Relaxed structures: Zn2HfSnO6

In Zn2HfSnO6 at 4 GPa, every Sn atom was replaced by Si or Ge. Each began in the structure of Zn2HfSnO6, and the atoms and the lattice relaxed at 4 GPa within its symmetry.

Zn2HfSnO6 (R3), at 4 GPa, relaxed in r2SCAN (VASP):
{"group": "R3", "cell": {"a": 5.247, "c": 14.064}, "sites": [["Hf", "3a", 0, 0, 0.4978], ["O", "9b", 0.0132, 0.3124, 0.0946], ["O", "9b", 0.0152, 0.7024, 0.5955], ["Sn", "3a", 0, 0, 0.0001], ["Zn", "3a", 0, 0, 0.22], ["Zn", "3a", 0, 0, 0.7144]]}

Zn2HfSiO6 (R3), at 4 GPa, relaxed in r2SCAN (VASP):
{"group": "R3", "cell": {"a": 5.034, "c": 13.344}, "sites": [["Hf", "3a", 0, 0, 0.5008], ["O", "9b", 0.0188, 0.6275, 0.736], ["O", "9b", 0.064, 0.3693, 0.5806], ["Si", "3a", 0, 0, 0.9967], ["Zn", "3a", 0, 0, 0.2799], ["Zn", "3a", 0, 0, 0.7698]]}

Zn2HfSiO6 (R3), at 4 GPa, relaxed in PBEsol (VASP):
{"group": "R3", "cell": {"a": 5.031, "c": 13.344}, "sites": [["Hf", "3a", 0, 0, 0.5005], ["O", "9b", 0.0186, 0.6276, 0.7365], ["O", "9b", 0.0632, 0.3686, 0.5809], ["Si", "3a", 0, 0, 0.9966], ["Zn", "3a", 0, 0, 0.2797], ["Zn", "3a", 0, 0, 0.7684]]}

Zn2HfGeO6 (R3), at 4 GPa, relaxed in r2SCAN (VASP):
{"group": "R3", "cell": {"a": 5.115, "c": 13.642}, "sites": [["Ge", "3a", 0, 0, 0.0024], ["Hf", "3a", 0, 0, 0.4983], ["O", "9b", 0.0211, 0.3031, 0.09], ["O", "9b", 0.0416, 0.7046, 0.5969], ["Zn", "3a", 0, 0, 0.2253], ["Zn", "3a", 0, 0, 0.7161]]}

Zn2HfGeO6 (R3), at 4 GPa, relaxed in PBEsol (VASP):
{"group": "R3", "cell": {"a": 5.113, "c": 13.636}, "sites": [["Ge", "3a", 0, 0, 0.9976], ["Hf", "3a", 0, 0, 0.5015], ["O", "9b", 0.0031, 0.6288, 0.7367], ["O", "9b", 0.0505, 0.3633, 0.5766], ["Zn", "3a", 0, 0, 0.2838], ["Zn", "3a", 0, 0, 0.7744]]}
